Relaxed structures: NpIr2Si2

One point defect at a time was put into NpIr2Si2: Si vacancy (4-fold site); Ir vacancy (5-fold site). The perfect cell has 30 atoms. In each cell the atoms and the lattice relaxed.

NpIr2Si2 (Cmme), spin-polarized, not the ground state, relaxed in PBEsol:
{"group": "Cmme", "cell": {"a": 5.771, "b": 5.773, "c": 9.816}, "sites": [["Ir", "4a", 0.25, 0, 0], ["Ir", "4g", 0, 0.25, 0.6292], ["Np", "4g", 0, 0.25, 0.2574], ["Si", "4b", 0.25, 0, 0.5], ["Si", "4g", 0, 0.25, 0.869]]}

A neutral Si vacancy (4-fold site) in NpIr2Si2 (Cmme), 30-atom cell, spin-polarized, not the ground state, relaxed in PBEsol:
{"group": "C222", "cell": {"a": 5.708, "b": 17.19, "c": 9.586}, "sites": [["Ir", "2a", 0, 0, 0], ["Ir", "2b", 0, 0.5, 0], ["Ir", "4g", 0, 0.1652, 0], ["Ir", "4g", 0, 0.3352, 0], ["Ir", "4k", 0.25, 0.25, 0.6225], ["Ir", "8l", 0.1838, 0.0613, 0.3937], ["Np", "4k", 0.25, 0.25, 0.2581], ["Np", "8l", 0.2359, 0.4141, 0.7485], ["Si", "2c", 0, 0.5, 0.5], ["Si", "4h", 0, 0.1688, 0.5], ["Si", "4h", 0, 0.3454, 0.5], ["Si", "4k", 0.25, 0.25, 0.8683], ["Si", "8l", 0.2459, 0.082, 0.1447]]}

A neutral Ir vacancy (5-fold site) in NpIr2Si2 (Cmme), 30-atom cell, spin-polarized, not the ground state, relaxed in PBEsol:
{"group": "Cmm2", "cell": {"a": 5.717, "b": 17.199, "c": 9.696}, "sites": [["Ir", "2b", 0, 0.5, 0.3745], ["Ir", "4c", 0.25, 0.25, 0.9972], ["Ir", "4e", 0, 0.1629, 0.3749], ["Ir", "4e", 0, 0.3403, 0.6203], ["Ir", "8f", 0.2481, 0.0832, 0.9953], ["Np", "2a", 0, 0, 0.2491], ["Np", "2b", 0, 0.5, 0.744], ["Np", "4e", 0, 0.1682, 0.7386], ["Np", "4e", 0, 0.3374, 0.2616], ["Si", "2a", 0, 0, 0.8531], ["Si", "2b", 0, 0.5, 0.1288], ["Si", "4c", 0.25, 0.25, 0.5006], ["Si", "4e", 0, 0.1676, 0.1321], ["Si", "4e", 0, 0.3329, 0.8635], ["Si", "8f", 0.2187, 0.0721, 0.5156]]}
